WVN2 (P3m1)

This crystal was built from WMoN2 (P3m1; itself made from MoN by substitution) by replacing Mo by V.

Method
PBE: plane-wave DFT (VASP), gave the structure
PET-OMat-S: machine-learned potential, relaxed for itself

Computing times, on virtual CPUs of a shared server
Method | k-points | One run
PBE (VASP) | 15×15×3 | 2.4 min on 1 CPU
LAK (VASP) | 15×15×3 | 7 min on 1 CPU
PET-OMat-S | n/a | under 1 s on 1 CPU
One run is the wall time to compute the 8-atom cell from scratch, at fixed geometry with those k-points, plus any analysis of its bands, orbitals and charges, which differs between methods.

The density of states is a broadened average over interpolated bands, and can be 20% or more from the value at the Fermi level itself.

Properties
Method | Formation energy (eV/atom) | Volume per atom (Å³) | Bulk modulus (GPa) | Density of states at E_F (states/eV per atom)
PBE | −0.685 | 9.53 | n/a | 0.36
PET-OMat-S | −0.752 | 9.52 | 352 | n/a

It has no band gap in PBE, and the states at the Fermi level are mainly V d and W d.

Stability
At 0 K, PET-OMat-S finds no imaginary vibration in a supercell of 32 atoms.

Structure
The crystal is trigonal, P3m1 (No. 156), with a = 2.813 Å, c = 11.125 Å. Its sites are N 1b (1/3, 2/3, 0.3825), 1c (2/3, 1/3, 0.6255), 1c (2/3, 1/3, 0.8613), 1b (1/3, 2/3, 0.1329); V 1a (0, 0, 0.7417), 1a (0, 0, 0.5069); W 1a (0, 0, 0.2578), 1a (0, 0, 0.9915).